Relaxed structures from a DFT study of Ni on Zr's site in ZrO2 (P21/c)

They can include metastable forms and reference structures, such as a clean host or a free molecule. Learned potentials proposed many of the starting structures, and made any amorphous part.

A periodic cell (NiO96Zr47, charge -3, atomic moments summing to 1 μB), relaxed in r2SCAN:
144
Lattice="-4.2916 10.4506 -5.2504 -4.2916 -10.4506 -5.2504 -6.8758 0 10.5295" pbc="T T T"
O -8.895 -1.476 -7.697
O -6.931 -4.386 -7.059
Zr -10.276 -0.202 -6.808
O -6.961 0.859 -6.829
Zr -8.12 -2.844 -6.369
Zr -8.133 2.355 -6.366
O -6.359 -1.808 -6.106
O -6.371 3.489 -6.069
O -4.64 -9.13 -5.4
O -4.53 -3.961 -5.368
O -4.521 1.27 -5.363
O -4.534 6.46 -5.368
O -9.695 1.249 -5.285
O -9.184 -1.272 -5.11
O -7.36 -3.483 -4.41
O -7.356 6.973 -4.421
O -7.404 1.81 -4.339
Zr -10.762 -2.389 -4.152
Zr -5.62 -2.393 -4.165
Zr -5.632 2.814 -4.155
Zr -5.563 -7.695 -4.111
Zr -5.59 8.091 -4.127
Zr -8.513 -5.022 -3.717
Zr -3.385 -5.005 -3.733
Zr -8.54 0.226 -3.713
Zr -3.391 0.208 -3.739
Zr -8.527 5.45 -3.727
Zr -3.381 5.431 -3.736
O -6.792 -0.855 -3.46
O -6.791 -6.108 -3.435
O -11.941 -0.87 -3.439
O -6.795 4.369 -3.444
O -4.961 6.502 -2.757
O -10.106 -3.889 -2.732
O -4.962 -3.872 -2.743
O -10.11 1.348 -2.7
O -4.969 1.326 -2.74
O -5.166 -8.989 -2.575
O -4.428 -6.534 -2.514
O -9.624 -1.352 -2.498
O -4.48 -1.348 -2.512
O -4.479 3.848 -2.513
O -9.627 3.879 -2.498
O -7.783 -4.371 -1.79
O -2.63 -4.341 -1.805
O -7.798 0.841 -1.765
O -12.872 0.901 -1.836
O -2.643 0.86 -1.811
O -7.785 6.083 -1.789
Zr -6.037 -5.46 -1.531
Zr -11.201 -0.23 -1.506
Zr -6.051 -0.223 -1.52
Zr -6.041 4.996 -1.528
Zr -8.976 -2.846 -1.09
Zr -3.805 -2.825 -1.092
Zr -8.976 2.388 -1.078
Zr -3.795 2.382 -1.093
Zr -8.947 7.627 -1.085
O -7.231 -6.974 -0.809
O -12.357 -1.789 -0.845
O -7.232 -1.764 -0.825
O -2.123 -1.712 -0.809
O -7.231 3.465 -0.82
O -2.095 3.485 -0.817
O -7.239 8.708 -0.798
O -10.53 -3.98 -0.103
O -5.392 -3.957 -0.114
O -10.544 1.261 -0.084
O -5.4 1.263 -0.113
O -10.541 6.499 -0.097
O -5.393 6.482 -0.113
O -10.057 -6.505 0.139
O -4.922 -6.482 0.124
O -10.044 -1.275 0.123
O -4.923 -1.266 0.12
O -10.038 3.967 0.126
O -4.912 3.956 0.119
O -8.212 -8.696 0.828
O -13.376 -3.486 0.846
O -8.218 -3.487 0.835
Ni -14.255 0.148 0.809
O -8.221 1.744 0.843
O -3.093 1.759 0.842
O -8.214 6.964 0.843
O -13.378 1.867 0.884
Zr -6.472 -7.62 1.119
Zr -11.654 -2.362 1.133
Zr -6.486 -2.4 1.107
Zr -11.666 2.83 1.119
Zr -6.483 2.826 1.107
Zr -4.243 0.219 1.538
Zr -9.405 5.441 1.549
Zr -9.412 -5.012 1.553
Zr -9.42 0.209 1.552
O -12.742 -0.813 1.75
O -7.66 -6.084 1.815
O -7.662 -0.866 1.808
O -2.541 -0.864 1.802
O -12.782 4.424 1.814
O -7.66 4.354 1.813
O -10.982 -3.886 2.536
O -5.812 -3.881 2.516
O -5.84 1.345 2.516
O -10.966 1.357 2.543
O -10.968 6.587 2.534
O -5.35 -1.355 2.747
O -10.464 9.112 2.735
O -10.489 -6.587 2.769
O -10.452 -1.354 2.751
O -10.485 3.886 2.775
O -5.336 3.872 2.751
O -8.647 -4.343 3.464
O -3.543 0.824 3.477
O -8.641 0.866 3.464
O -8.653 6.063 3.472
Zr -6.91 -5.44 3.742
Zr -12.195 -0.191 3.67
Zr -6.911 -0.221 3.735
Zr -6.917 4.996 3.746
Zr -12.066 -5.472 3.764
Zr -12.071 4.998 3.759
Zr -9.815 -8.109 4.242
Zr -9.852 -2.813 4.164
Zr -9.84 2.381 4.178
Zr -4.662 2.378 4.156
Zr -9.846 7.628 4.176
O -8.077 -6.952 4.433
O -8.093 -1.74 4.444
O -8.086 3.464 4.453
O -6.245 1.262 5.15
O -10.966 9.081 5.319
O -10.918 -6.481 5.393
O -10.934 -1.269 5.385
O -5.764 -1.267 5.37
O -10.908 3.94 5.395
O -9.085 -3.457 6.093
O -9.064 1.727 6.097
Zr -7.344 -2.386 6.37
Zr -7.329 2.817 6.386
Zr -5.092 0.221 6.787
O -8.521 -0.871 7.084
O -8.518 4.338 7.078
O -6.661 1.319 7.778
Zr -7.747 -0.216 9.027

A periodic cell (NiO96Zr47, charge -1, atomic moments summing to 1 μB), relaxed in r2SCAN:
144
Lattice="-4.2916 10.4506 -5.2504 -4.2916 -10.4506 -5.2504 -6.8758 0 10.5295" pbc="T T T"
Ni -7.575 0.111 -8.673
O -9.131 1.237 -8.074
O -8.762 -1.389 -7.717
O -6.916 -4.343 -7.068
O -6.916 0.835 -7.061
Zr -10.317 -0.234 -6.788
Zr -8.106 2.379 -6.392
Zr -8.103 -2.844 -6.341
O -6.371 3.463 -6.088
O -6.37 -1.746 -6.047
O -4.691 -9.014 -5.552
O -4.535 -3.947 -5.365
O -9.679 1.277 -5.399
O -4.532 1.268 -5.371
O -4.528 6.52 -5.364
O -9.204 -1.267 -5.114
O -7.348 1.72 -4.463
O -7.351 -3.492 -4.41
O -7.338 6.976 -4.424
Zr -5.574 -7.68 -4.178
Zr -5.628 2.827 -4.153
Zr -10.776 -2.404 -4.136
Zr -5.62 -2.398 -4.138
Zr -5.568 8.117 -4.141
Zr -8.522 -5.026 -3.71
Zr -3.392 -5.004 -3.728
Zr -8.537 0.219 -3.725
Zr -3.383 0.221 -3.721
Zr -3.392 5.449 -3.722
Zr -8.531 5.461 -3.728
O -6.805 -6.121 -3.429
O -11.956 -0.889 -3.424
O -6.81 -0.873 -3.431
O -6.815 4.343 -3.442
O -10.114 -3.886 -2.72
O -4.958 -3.889 -2.73
O -10.111 1.343 -2.745
O -4.98 1.344 -2.744
O -4.965 6.561 -2.737
O -4.489 -6.607 -2.516
O -9.629 -1.349 -2.492
O -4.482 -1.347 -2.501
O -9.635 3.881 -2.5
O -4.487 3.879 -2.509
O -7.788 -4.359 -1.787
O -2.638 -4.357 -1.795
O -12.924 0.866 -1.812
O -7.791 0.877 -1.802
O -2.665 0.87 -1.816
O -7.787 6.096 -1.801
Zr -6.052 -5.452 -1.529
Zr -11.208 -0.221 -1.508
Zr -6.057 -0.217 -1.515
Zr -6.054 5.009 -1.52
Zr -8.977 -2.836 -1.08
Zr -3.796 -2.824 -1.077
Zr -8.984 2.401 -1.085
Zr -3.818 2.396 -1.095
Zr -8.97 7.615 -1.084
O -7.243 -6.955 -0.799
O -12.383 -1.745 -0.794
O -7.244 -1.742 -0.802
O -2.068 -1.723 -0.805
O -7.248 3.488 -0.805
O -2.137 3.539 -0.799
O -7.238 8.711 -0.803
O -10.56 -3.952 -0.086
O -5.389 -3.953 -0.106
O -10.549 1.263 -0.102
O -5.4 1.272 -0.107
O -10.552 6.49 -0.094
O -5.387 6.487 -0.103
O -10.066 -6.491 0.132
O -4.903 -6.493 0.111
O -10.067 -1.27 0.139
O -4.915 -1.265 0.127
O -10.079 3.946 0.137
O -4.926 3.955 0.126
O -8.205 -8.72 0.813
O -13.38 -3.475 0.849
O -8.222 -3.49 0.84
O -8.218 1.737 0.829
O -3.066 1.735 0.818
O -8.221 6.953 0.831
O -13.437 1.713 0.856
Zr -6.481 -7.612 1.105
Zr -11.67 -2.378 1.125
Zr -6.485 -2.399 1.117
Zr -11.734 2.779 1.122
Zr -6.492 2.836 1.115
Zr -9.406 0.224 1.536
Zr -4.244 0.222 1.532
Zr -9.427 5.433 1.545
Zr -9.412 -5.014 1.553
O -7.675 -6.108 1.832
O -7.674 -0.875 1.824
O -2.529 -0.887 1.831
O -12.829 4.367 1.84
O -7.684 4.353 1.829
O -12.854 -0.853 1.859
O -10.979 -3.876 2.533
O -5.825 -3.882 2.527
O -10.974 1.334 2.534
O -5.818 1.341 2.518
O -10.989 6.576 2.538
O -10.509 -6.581 2.767
O -10.509 -1.347 2.758
O -5.346 -1.344 2.759
O -10.51 3.878 2.771
O -5.352 3.879 2.756
O -10.493 9.111 2.773
O -3.464 0.895 3.432
O -8.654 -4.363 3.472
O -8.649 0.873 3.459
O -8.667 6.11 3.47
Zr -6.92 -0.222 3.743
Zr -6.932 5.016 3.745
Zr -12.068 -5.454 3.76
Zr -6.922 -5.464 3.76
Zr -12.046 -0.237 3.76
Zr -12.067 5.013 3.755
Zr -9.849 -8.117 4.211
Zr -9.836 -2.841 4.175
Zr -9.837 2.398 4.167
Zr -4.673 2.392 4.153
Zr -9.845 7.656 4.189
O -8.12 -6.972 4.469
O -8.106 -1.741 4.454
O -8.104 3.485 4.452
O -6.244 1.269 5.131
O -10.933 -6.463 5.396
O -10.915 -1.273 5.397
O -5.778 -1.274 5.385
O -10.935 3.966 5.395
O -10.921 9.3 5.446
O -9.084 -3.482 6.096
O -9.081 1.745 6.089
Zr -7.356 -2.382 6.387
Zr -7.341 2.83 6.377
Zr -5.099 0.216 6.779
O -8.532 -0.869 7.09
O -8.538 4.349 7.084
O -6.66 1.319 7.728
Zr -7.758 -0.174 9.038

A periodic cell (NiO96Zr47, charge +1, atomic moments summing to 1 μB), relaxed in r2SCAN:
144
Lattice="-4.2916 10.4506 -5.2504 -4.2916 -10.4506 -5.2504 -6.8758 0 10.5295" pbc="T T T"
Ni -7.704 -0.126 -8.75
O -8.762 -1.381 -7.712
O -7.005 0.83 -7.276
O -6.926 -4.349 -7.061
Zr -10.348 -0.189 -6.769
Zr -8.148 2.359 -6.405
Zr -8.109 -2.849 -6.324
O -6.391 -1.716 -6.055
O -6.381 3.449 -6.097
O -4.483 -9.03 -5.44
O -4.532 -3.943 -5.369
O -4.539 1.254 -5.397
O -4.527 6.507 -5.362
O -9.692 1.268 -5.326
O -9.199 -1.268 -5.12
O -7.31 1.652 -4.535
O -7.341 -3.495 -4.422
O -7.343 6.95 -4.44
Zr -5.634 2.809 -4.173
Zr -5.603 -7.602 -4.092
Zr -10.765 -2.376 -4.138
Zr -5.611 -2.392 -4.142
Zr -5.617 8.074 -4.116
Zr -8.54 -5.007 -3.714
Zr -3.38 -5.013 -3.744
Zr -8.531 0.208 -3.724
Zr -3.385 0.21 -3.74
Zr -8.531 5.438 -3.724
Zr -3.4 5.441 -3.727
O -6.806 -6.1 -3.42
O -11.959 -0.856 -3.421
O -6.8 -0.89 -3.418
O -6.823 4.312 -3.441
O -5.125 -9.075 -2.67
O -10.107 -3.873 -2.727
O -4.941 -3.883 -2.737
O -10.101 1.343 -2.719
O -4.928 1.334 -2.749
O -4.969 6.559 -2.73
O -4.464 -6.553 -2.514
O -9.631 -1.335 -2.494
O -4.454 -1.345 -2.503
O -9.645 3.879 -2.493
O -4.478 3.877 -2.514
O -2.61 -4.359 -1.826
O -7.783 -4.347 -1.793
O -12.935 0.912 -1.783
O -7.753 0.9 -1.828
O -2.573 0.891 -1.811
O -7.782 6.094 -1.807
Zr -6.056 -5.44 -1.509
Zr -11.213 -0.21 -1.508
Zr -6.032 -0.221 -1.519
Zr -6.047 5 -1.522
Zr -8.963 -2.818 -1.093
Zr -3.802 -2.844 -1.097
Zr -8.947 2.384 -1.108
Zr -3.792 2.401 -1.096
Zr -8.954 7.627 -1.1
O -7.245 -6.957 -0.792
O -2.038 -1.764 -0.817
O -12.387 -1.739 -0.806
O -7.232 -1.724 -0.799
O -7.238 3.488 -0.806
O -2.07 3.494 -0.8
O -7.237 8.71 -0.801
O -12.386 3.434 -0.693
O -5.383 -3.955 -0.11
O -10.537 -3.943 -0.105
O -10.573 1.298 -0.088
O -5.379 1.275 -0.116
O -10.535 6.497 -0.103
O -5.392 6.487 -0.098
O -10.069 -6.479 0.116
O -4.908 -6.505 0.115
O -10.06 -1.25 0.127
O -4.891 -1.27 0.118
O -10.028 3.985 0.143
O -4.902 3.955 0.118
O -14.411 1.437 0.681
O -8.228 -8.701 0.837
O -13.373 -3.483 0.846
O -8.203 -3.48 0.831
O -3.04 1.73 0.816
O -8.232 1.75 0.824
O -8.21 6.995 0.832
Zr -6.482 -7.624 1.114
Zr -11.648 -2.38 1.114
Zr -6.472 -2.388 1.11
Zr -6.48 2.836 1.107
Zr -11.464 2.916 1.152
Zr -9.4 -4.98 1.522
Zr -9.396 0.213 1.537
Zr -4.24 0.228 1.531
Zr -9.36 5.496 1.551
O -12.805 -0.866 1.806
O -7.672 -0.869 1.817
O -2.534 -0.894 1.835
O -12.844 4.237 1.848
O -7.655 4.371 1.821
O -7.701 -6.131 1.865
O -10.964 -3.864 2.528
O -5.832 -3.898 2.521
O -5.834 1.348 2.507
O -10.999 1.381 2.512
O -10.972 6.566 2.533
O -10.504 -6.532 2.71
O -5.351 -1.351 2.749
O -5.336 3.884 2.746
O -10.512 -1.32 2.763
O -10.453 3.909 2.754
O -10.489 9.108 2.791
O -8.652 -4.368 3.467
O -8.663 0.868 3.452
O -3.534 0.854 3.469
O -8.635 6.125 3.465
Zr -6.917 -5.428 3.734
Zr -12.1 -0.229 3.713
Zr -6.915 -0.217 3.736
Zr -6.898 5.016 3.739
Zr -12.082 -5.427 3.755
Zr -12.078 4.997 3.76
Zr -9.809 -7.962 4.008
Zr -9.836 -2.823 4.171
Zr -9.833 2.383 4.173
Zr -4.683 2.398 4.156
Zr -9.818 7.62 4.196
O -8.11 3.496 4.44
O -8.103 -1.739 4.454
O -6.258 1.273 5.133
O -10.899 -6.463 5.356
O -10.916 -1.275 5.39
O -5.775 -1.266 5.387
O -10.941 3.953 5.381
O -10.944 9.301 5.514
O -9.054 -3.517 6.077
O -9.082 1.73 6.07
Zr -7.364 2.844 6.336
Zr -7.338 -2.407 6.368
Zr -5.106 0.221 6.774
O -8.526 -0.895 7.099
O -8.546 4.348 7.083
O -6.678 1.361 7.742
Zr -7.773 -0.257 8.989

A periodic cell (NiO96Zr47, charge +2), relaxed in r2SCAN:
144
Lattice="-4.2916 10.4506 -5.2504 -4.2916 -10.4506 -5.2504 -6.8758 0 10.5295" pbc="T T T"
O -8.401 -0.138 -10.228
Ni -7.568 0.276 -8.584
O -9.1 1.322 -8.036
O -8.615 -1.261 -7.851
O -6.93 -4.374 -7.046
O -6.935 0.828 -6.972
Zr -10.305 -0.202 -6.786
Zr -8.069 -2.811 -6.348
Zr -8.114 2.452 -6.337
O -6.332 -1.771 -6.077
O -6.367 3.498 -6.08
O -4.664 -9.279 -5.433
O -4.525 -3.986 -5.356
O -9.681 1.292 -5.384
O -4.543 1.291 -5.372
O -4.496 6.624 -5.386
O -9.179 -1.256 -5.167
O -7.351 -3.474 -4.429
O -7.353 1.766 -4.438
O -7.362 7.005 -4.392
Zr -10.772 -2.392 -4.154
Zr -5.655 -7.603 -4.104
Zr -5.617 -2.401 -4.141
Zr -5.629 2.869 -4.147
Zr -5.694 8.058 -4.124
Zr -3.45 0.25 -3.772
Zr -8.551 -4.992 -3.723
Zr -3.394 -5.018 -3.72
Zr -8.526 0.228 -3.731
Zr -8.564 5.44 -3.695
Zr -3.382 5.473 -3.716
O -6.788 -0.858 -3.452
O -6.815 -6.089 -3.434
O -11.97 -0.888 -3.418
O -6.805 4.39 -3.442
O -10.121 -3.881 -2.726
O -4.955 -3.868 -2.72
O -10.113 1.344 -2.732
O -4.993 1.372 -2.745
O -4.961 6.634 -2.726
O -4.514 -6.549 -2.483
O -9.625 -1.342 -2.518
O -4.459 -1.333 -2.506
O -9.638 3.886 -2.489
O -4.479 3.914 -2.508
O -2.688 0.873 -1.863
O -7.796 -4.339 -1.801
O -2.627 -4.33 -1.796
O -12.935 0.874 -1.784
O -7.792 0.869 -1.804
O -7.792 6.106 -1.793
Zr -6.075 -5.418 -1.497
Zr -11.194 -0.21 -1.513
Zr -6.061 -0.214 -1.516
Zr -6.061 5.021 -1.505
Zr -8.98 -2.82 -1.083
Zr -3.817 -2.816 -1.101
Zr -8.976 2.392 -1.082
Zr -3.84 2.412 -1.1
Zr -8.966 7.629 -1.087
O -7.243 -6.948 -0.791
O -1.958 -1.759 -0.792
O -12.4 -1.73 -0.8
O -7.234 -1.74 -0.804
O -2.05 3.42 -0.824
O -7.244 3.493 -0.808
O -7.219 8.727 -0.816
O -10.571 -3.941 -0.089
O -5.364 -3.942 -0.101
O -10.564 1.27 -0.084
O -5.393 1.269 -0.107
O -10.543 6.478 -0.112
O -5.381 6.502 -0.107
O -10.055 -6.489 0.135
O -4.914 -6.484 0.135
O -10.073 -1.262 0.124
O -4.889 -1.265 0.122
O -10.106 3.928 0.135
O -4.906 3.958 0.118
O -8.21 -8.731 0.825
O -8.216 -3.493 0.836
O -13.402 -3.418 0.835
O -8.216 1.738 0.828
O -3.067 1.737 0.817
O -8.219 6.964 0.833
O -13.541 1.714 1.017
Zr -6.493 -7.62 1.118
Zr -11.673 -2.353 1.12
Zr -6.488 -2.39 1.119
Zr -6.48 2.823 1.111
Zr -11.692 2.782 1.182
Zr -9.413 -5 1.548
Zr -9.396 0.223 1.535
Zr -4.253 0.226 1.541
Zr -9.393 5.395 1.493
O -7.67 -0.866 1.82
O -2.512 -0.875 1.845
O -12.873 -0.761 1.844
O -7.654 4.34 1.819
O -7.689 -6.122 1.856
O -12.829 4.362 1.853
O -10.989 -3.874 2.532
O -5.84 -3.886 2.531
O -5.81 1.338 2.532
O -10.949 6.526 2.495
O -10.976 1.337 2.551
O -10.53 -1.346 2.74
O -10.499 -6.599 2.782
O -5.339 -1.339 2.759
O -10.504 3.866 2.756
O -5.324 3.876 2.751
O -10.53 9.064 2.818
O -3.435 0.91 3.434
O -8.63 6.047 3.439
O -8.673 -4.392 3.481
O -8.659 0.863 3.47
Zr -12.059 5.039 3.746
Zr -6.866 4.987 3.743
Zr -12.063 -5.461 3.755
Zr -6.938 -5.468 3.756
Zr -12.027 -0.229 3.765
Zr -6.925 -0.223 3.75
Zr -9.727 7.529 4.084
Zr -9.82 -8.092 4.202
Zr -9.838 -2.85 4.166
Zr -9.817 2.41 4.17
Zr -4.668 2.386 4.166
O -8.09 -1.782 4.421
O -8.084 3.484 4.447
O -8.146 -7.021 4.517
O -6.251 1.266 5.156
O -10.948 -6.546 5.418
O -10.915 -1.271 5.38
O -5.781 -1.277 5.401
O -10.932 4.023 5.386
O -9.082 -3.499 6.088
O -9.094 1.763 6.095
Zr -7.343 -2.439 6.344
Zr -7.346 2.838 6.369
Zr -5.098 0.214 6.794
O -8.563 -0.874 6.991
O -8.523 4.385 7.066
O -6.687 1.331 7.778
Zr -7.879 -0.217 8.808

A periodic cell (NiO48Zr23, charge +2), relaxed in r2SCAN:
72
Lattice="6.0144 -5.2253 -5.2696 6.0144 5.2253 -5.2696 3.4302 0 10.5104" pbc="T T T"
O 8.511 0.891 -7.036
Zr 10.186 -0.264 -6.764
Zr 7.348 2.443 -6.353
O 9.025 -1.831 -5.947
O 10.889 1.29 -5.416
O 6.276 -1.208 -5.194
O 11.399 -1.267 -5.147
O 6.191 4.175 -4.961
O 8.075 1.858 -4.354
Zr 9.902 2.744 -4.257
Zr 9.953 -2.372 -4.128
Zr 6.919 0.223 -3.748
Zr 12.131 0.223 -3.75
O 8.627 -0.957 -3.465
O 5.376 -4.027 -2.836
O 10.509 1.318 -2.787
O 5.361 1.355 -2.74
O 5.813 -1.39 -2.575
O 11.018 -1.336 -2.548
O 5.836 3.878 -2.467
O 12.849 0.93 -1.867
O 7.521 -4.517 -1.775
O 7.663 0.801 -1.807
O 2.525 0.917 -1.837
Zr 4.23 -0.204 -1.567
Zr 9.421 -0.225 -1.552
Zr 14.594 -0.126 -1.494
Zr 6.474 -2.815 -1.164
Zr 6.535 2.345 -1.099
O 8.246 -1.811 -0.904
O 8.26 3.454 -0.92
O 3.078 -1.738 -0.807
O 4.899 1.266 -0.095
O 10.07 1.282 -0.146
O 5.424 -1.276 0.064
O 10.54 -1.249 0.081
O 7.236 -3.49 0.732
O 12.426 1.702 0.758
O 7.24 1.755 0.804
Zr 8.949 -2.381 1.043
O 2.178 0.857 1.034
Zr 8.975 2.846 1.101
Zr 6.05 0.217 1.504
Zr 11.2 0.243 1.496
O 2.586 -0.423 1.588
O 7.75 -0.883 1.789
O 7.82 4.371 1.798
O 12.86 -0.95 1.91
Ni 0.779 -0.005 1.929
O 9.647 -3.867 2.408
O 4.471 1.359 2.536
O 9.645 1.367 2.487
O 4.786 -1.333 2.672
O 10.073 -1.314 2.681
O 10.114 3.913 2.802
O 6.808 0.903 3.401
Zr 8.521 -0.173 3.716
Zr 3.41 -0.158 3.796
Zr 10.706 -2.775 3.98
Zr 5.61 -2.823 4.138
Zr 5.675 2.423 4.162
O 7.297 -1.661 4.436
O 7.396 3.542 4.457
O 9.214 -3.733 4.965
O 4.064 1.28 5.115
O 9.221 1.337 5.132
O 4.526 -1.256 5.374
O 6.402 1.74 6.035
Zr 8.146 -2.419 6.277
Zr 8.12 2.876 6.363
Zr 5.235 0.222 6.768
O 6.928 -0.894 7.066

A periodic cell (NiO48Zr23, charge +2), relaxed in r2SCAN:
72
Lattice="6.0144 -5.2253 -5.2696 6.0144 5.2253 -5.2696 3.4302 0 10.5104" pbc="T T T"
O 8.538 0.899 -7.106
Zr 10.197 -0.251 -6.772
Zr 7.355 2.401 -6.381
O 9.012 -1.829 -5.94
O 10.893 1.288 -5.424
O 11.382 -1.271 -5.155
O 6.278 -1.219 -5.199
O 6.243 4.147 -4.962
O 8.107 1.692 -4.493
Zr 9.78 2.806 -4.186
Zr 9.923 -2.364 -4.116
Zr 6.911 0.217 -3.758
Zr 12.109 0.228 -3.775
O 7.902 -3.729 -3.707
O 8.633 -0.931 -3.44
O 5.407 -4.065 -2.793
O 10.521 1.333 -2.79
O 5.352 1.352 -2.737
O 5.788 -1.373 -2.572
O 11.007 -1.334 -2.542
O 5.88 3.878 -2.488
O 7.844 -4.083 -2.292
O 12.908 1.002 -1.96
O 7.713 0.915 -1.866
O 2.493 0.904 -1.789
Zr 4.197 -0.202 -1.558
Zr 9.411 -0.212 -1.559
Zr 14.591 -0.132 -1.512
Zr 6.381 -2.758 -1.134
Zr 6.526 2.355 -1.089
O 8.157 -1.716 -0.866
O 3.042 -1.719 -0.784
O 8.146 3.645 -0.754
O 10.089 1.283 -0.154
O 4.906 1.269 -0.106
O 5.389 -1.295 0.079
O 10.52 -1.275 0.068
O 7.345 -3.691 0.509
O 12.479 1.641 0.724
O 7.288 1.692 0.761
Zr 8.945 -2.409 0.994
Zr 8.963 2.868 1.124
Zr 6.071 0.213 1.49
Zr 11.204 0.226 1.479
O 7.713 -0.984 1.818
O 2.504 -0.984 1.908
O 12.86 -0.986 1.922
Ni 0.864 -0.084 1.851
O 7.754 4.301 1.882
O 9.651 -3.871 2.379
O 4.512 1.336 2.495
O 9.655 1.348 2.475
O 4.913 -1.337 2.722
O 10.068 -1.313 2.66
O 10.1 3.911 2.794
O 6.852 0.934 3.365
Zr 3.483 -0.262 3.738
Zr 8.519 -0.19 3.708
Zr 10.695 -2.749 3.97
Zr 5.651 -2.845 4.143
Zr 5.679 2.41 4.146
O 7.305 -1.647 4.487
O 7.388 3.579 4.5
O 9.225 -3.752 4.954
O 4.092 1.259 5.064
O 9.199 1.334 5.118
O 4.532 -1.286 5.379
O 6.41 1.718 6.03
Zr 8.17 -2.442 6.291
Zr 8.121 2.863 6.368
Zr 5.231 0.214 6.756
O 6.902 -0.925 7.089

A periodic cell (NiO48Zr23, charge -4), relaxed in r2SCAN:
72
Lattice="6.0144 -5.2253 -5.2696 6.0144 5.2253 -5.2696 3.4302 0 10.5104" pbc="T T T"
O 8.459 0.821 -7.038
Zr 10.308 -0.185 -6.816
Zr 7.365 2.441 -6.369
Zr 7.326 -2.928 -6.274
O 9.058 -1.68 -6.052
O 10.95 1.244 -5.305
O 6.236 3.913 -5.216
O 11.44 -1.256 -5.117
O 6.269 -1.231 -5.13
O 8.173 -3.528 -4.499
O 8.107 1.785 -4.439
Zr 9.793 -2.372 -4.207
Zr 4.718 -2.432 -4.102
Zr 9.867 2.865 -4.146
Zr 6.918 0.243 -3.755
Zr 12.086 0.244 -3.699
O 8.65 -0.855 -3.43
O 5.377 1.323 -2.784
O 10.473 1.374 -2.724
O 5.135 -3.749 -2.578
O 5.89 -1.295 -2.512
O 10.978 -1.3 -2.504
O 5.682 3.783 -2.441
O 2.662 1.008 -1.967
O 7.685 0.903 -1.815
O 12.795 0.893 -1.788
O 7.688 -4.288 -1.596
Zr 4.249 -0.195 -1.554
Zr 9.399 -0.201 -1.514
Zr 14.662 -0.14 -1.478
Zr 6.454 -2.849 -1.119
Zr 6.475 2.421 -1.119
O 3.177 -1.832 -0.905
O 8.218 -1.695 -0.797
O 8.214 3.487 -0.829
O 4.94 1.289 -0.136
O 10.039 1.296 -0.113
O 5.412 -1.234 0.117
O 10.556 -1.227 0.116
Ni 1.544 -0.035 0.398
O 7.245 1.783 0.833
O 7.207 -3.393 0.917
O 12.321 1.815 0.857
Zr 8.98 -2.376 1.101
Zr 8.98 2.887 1.094
Zr 6.059 0.246 1.523
Zr 11.193 0.248 1.546
O 2.742 -0.863 1.798
O 7.81 -0.814 1.796
O 12.91 -0.832 1.779
O 7.825 4.405 1.825
O 9.675 -3.897 2.463
O 4.505 1.379 2.498
O 9.61 1.396 2.508
O 10.078 -1.353 2.735
O 5.051 -1.33 2.737
O 10.195 3.911 2.691
O 6.84 0.932 3.418
Zr 3.286 -0.162 3.649
Zr 8.554 -0.214 3.743
Zr 5.661 2.433 4.144
Zr 5.634 -2.787 4.171
O 7.349 3.557 4.442
O 7.281 -1.61 4.462
O 8.897 -3.687 5
O 4.09 1.328 5.129
O 9.209 1.278 5.129
O 4.5 -1.219 5.342
O 6.436 1.767 6.012
Zr 8.149 2.911 6.361
Zr 5.239 0.26 6.735
O 6.954 -0.84 7.046

A periodic cell (NiO48Zr23, charge -1, atomic moments summing to 1 μB), relaxed in r2SCAN:
72
Lattice="6.0144 -5.2253 -5.2696 6.0144 5.2253 -5.2696 3.4302 0 10.5104" pbc="T T T"
O 8.493 0.839 -7.06
Zr 10.336 -0.164 -6.84
Zr 7.387 -2.775 -6.397
Zr 7.369 2.391 -6.39
O 9.095 -1.718 -6.078
O 10.916 1.293 -5.322
O 6.276 -1.265 -5.161
O 6.34 3.986 -5.16
O 11.436 -1.228 -5.137
O 8.133 -3.499 -4.457
O 8.104 1.777 -4.439
Zr 9.884 -2.346 -4.179
Zr 9.821 2.879 -4.178
Zr 4.723 -2.422 -4.118
Zr 4.721 2.885 -4.123
Zr 6.929 0.227 -3.752
Zr 12.073 0.275 -3.731
O 8.668 -0.868 -3.459
O 5.353 1.316 -2.775
O 10.497 1.387 -2.732
O 5.159 -3.752 -2.618
O 5.875 -1.304 -2.539
O 11.007 -1.307 -2.52
O 5.721 3.796 -2.465
O 2.536 0.888 -1.816
O 7.678 0.884 -1.828
O 12.832 0.882 -1.791
O 7.649 -4.309 -1.636
Zr 4.275 -0.201 -1.551
Zr 14.571 -0.2 -1.566
Zr 9.408 -0.198 -1.533
Zr 6.464 -2.829 -1.122
Zr 6.491 2.416 -1.13
O 3.089 -1.745 -0.854
O 8.25 3.469 -0.876
O 8.229 -1.701 -0.816
O 4.916 1.301 -0.131
O 10.062 1.296 -0.124
O 5.392 -1.22 0.096
O 10.569 -1.235 0.098
O 7.228 1.793 0.832
O 12.382 1.785 0.807
O 7.202 -3.383 0.892
Ni 1.205 0.202 0.88
Zr 8.963 -2.364 1.082
Zr 8.979 2.863 1.07
Zr 6.05 0.246 1.52
Zr 11.216 0.251 1.509
O 2.619 -0.721 1.679
O 7.8 -0.81 1.795
O 12.935 -0.837 1.767
O 7.816 4.412 1.777
O 9.651 -3.853 2.5
O 4.496 1.402 2.513
O 9.623 1.378 2.492
O 4.916 -1.305 2.706
O 10.114 -1.321 2.719
O 10.136 3.903 2.717
O 6.797 0.872 3.467
Zr 8.539 -0.202 3.725
Zr 3.282 -0.125 3.682
Zr 5.615 -2.78 4.15
Zr 5.646 2.421 4.168
O 7.393 -1.761 4.402
O 7.422 3.488 4.427
O 4.07 1.305 5.141
O 9.219 1.29 5.126
O 9.309 -3.994 5.16
O 4.543 -1.233 5.356
O 6.4 1.786 6.09
Zr 5.216 0.239 6.761
O 6.954 -0.858 7.041
